Relaxed structures: Pd

In pure Pd, a fraction x of the Pd atoms was replaced by Co. Every composition used one cell of 4 atoms, and the atoms and the lattice relaxed.

CoPd3 (Pm-3m), spin-polarized, relaxed in PBE (Quantum ESPRESSO):
{"group": "Pm-3m", "cell": {"a": 3.869}, "sites": [["Co", "1a", 0, 0, 0], ["Pd", "3c", 0, 0.5, 0.5]]}

CoPd (P4/mmm), spin-polarized, relaxed in PBE (Quantum ESPRESSO):
{"group": "P4/mmm", "cell": {"a": 2.674, "c": 3.74}, "sites": [["Co", "1a", 0, 0, 0], ["Pd", "1d", 0.5, 0.5, 0.5]]}

CoPd (P4/mmm), spin-polarized, relaxed in LDA (VASP):
{"group": "P4/mmm", "cell": {"a": 2.604, "c": 3.633}, "sites": [["Co", "1a", 0, 0, 0], ["Pd", "1d", 0.5, 0.5, 0.5]]}

Co3Pd (Pm-3m), spin-polarized, relaxed in PBE (Quantum ESPRESSO):
{"group": "Pm-3m", "cell": {"a": 3.655}, "sites": [["Co", "3d", 0, 0, 0.5], ["Pd", "1b", 0.5, 0.5, 0.5]]}
